Relaxed structures: Rh4NiZnIn2

In Rh4NiZnIn2, one Zn atom in 4 was replaced by Ag, Au or Hg. All runs used one cell of 32 atoms, in which the atoms and the lattice relaxed.

Rh4NiZnIn2 (P4/mmm), spin-polarized, relaxed in PBEsol:
{"group": "P4/mmm", "cell": {"a": 4.35, "c": 6.129}, "sites": [["In", "1b", 0, 0, 0.5], ["In", "1c", 0.5, 0.5, 0], ["Ni", "1a", 0, 0, 0], ["Rh", "4i", 0, 0.5, 0.2473], ["Zn", "1d", 0.5, 0.5, 0.5]]}

Ag substituting for Zn in Rh4NiZnIn2 (P4/mmm), 1 in 4, spin-polarized, relaxed in r2SCAN:
{"group": "I4/mmm", "cell": {"a": 8.764, "c": 12.382}, "sites": [["Ag", "2b", 0, 0, 0.5], ["In", "4d", 0, 0.5, 0.25], ["In", "4e", 0, 0, 0.2522], ["In", "8h", 0.248, 0.248, 0.5], ["Ni", "8f", 0.25, 0.25, 0.25], ["Rh", "16n", 0, 0.2486, 0.1259], ["Rh", "16n", 0, 0.256, 0.3707], ["Zn", "2a", 0, 0, 0], ["Zn", "4c", 0, 0.5, 0]]}

Ag substituting for Zn in Rh4NiZnIn2 (P4/mmm), 1 in 4, spin-polarized, relaxed in PBEsol:
{"group": "I4/mmm", "cell": {"a": 8.721, "c": 12.3}, "sites": [["Ag", "2b", 0, 0, 0.5], ["In", "4d", 0, 0.5, 0.25], ["In", "4e", 0, 0, 0.2523], ["In", "8h", 0.2481, 0.2481, 0.5], ["Ni", "8f", 0.25, 0.25, 0.25], ["Rh", "16n", 0, 0.2488, 0.1261], ["Rh", "16n", 0, 0.2558, 0.3709], ["Zn", "2a", 0, 0, 0], ["Zn", "4c", 0, 0.5, 0]]}

Au substituting for Zn in Rh4NiZnIn2 (P4/mmm), 1 in 4, spin-polarized, relaxed in r2SCAN:
{"group": "I4/mmm", "cell": {"a": 8.771, "c": 12.382}, "sites": [["Au", "2b", 0, 0, 0.5], ["In", "4d", 0, 0.5, 0.25], ["In", "4e", 0, 0, 0.2517], ["In", "8h", 0.2486, 0.2486, 0.5], ["Ni", "8f", 0.25, 0.25, 0.25], ["Rh", "16n", 0, 0.2488, 0.1259], ["Rh", "16n", 0, 0.2559, 0.3711], ["Zn", "2a", 0, 0, 0], ["Zn", "4c", 0, 0.5, 0]]}

Au substituting for Zn in Rh4NiZnIn2 (P4/mmm), 1 in 4, spin-polarized, relaxed in PBEsol:
{"group": "I4/mmm", "cell": {"a": 8.727, "c": 12.304}, "sites": [["Au", "2b", 0, 0, 0.5], ["In", "4d", 0, 0.5, 0.25], ["In", "4e", 0, 0, 0.2516], ["In", "8h", 0.2489, 0.2489, 0.5], ["Ni", "8f", 0.25, 0.25, 0.25], ["Rh", "16n", 0, 0.2491, 0.1262], ["Rh", "16n", 0, 0.2554, 0.3712], ["Zn", "2a", 0, 0, 0], ["Zn", "4c", 0, 0.5, 0]]}

Hg substituting for Zn in Rh4NiZnIn2 (P4/mmm), 1 in 4, spin-polarized, relaxed in r2SCAN:
{"group": "I4/mmm", "cell": {"a": 8.788, "c": 12.391}, "sites": [["Hg", "2b", 0, 0, 0.5], ["In", "4d", 0, 0.5, 0.25], ["In", "4e", 0, 0, 0.2498], ["In", "8h", 0.2499, 0.2499, 0], ["Ni", "8f", 0.25, 0.25, 0.25], ["Rh", "16n", 0, 0.2494, 0.1258], ["Rh", "16n", 0, 0.256, 0.371], ["Zn", "2a", 0, 0, 0], ["Zn", "4c", 0, 0.5, 0]]}

Hg substituting for Zn in Rh4NiZnIn2 (P4/mmm), 1 in 4, spin-polarized, relaxed in PBEsol:
{"group": "I4/mmm", "cell": {"a": 8.744, "c": 12.307}, "sites": [["Hg", "2b", 0, 0, 0.5], ["In", "4d", 0, 0.5, 0.25], ["In", "4e", 0, 0, 0.2499], ["In", "8h", 0.2494, 0.2494, 0], ["Ni", "8f", 0.25, 0.25, 0.25], ["Rh", "16n", 0, 0.2497, 0.1264], ["Rh", "16n", 0, 0.2556, 0.3711], ["Zn", "2a", 0, 0, 0], ["Zn", "4c", 0, 0.5, 0]]}
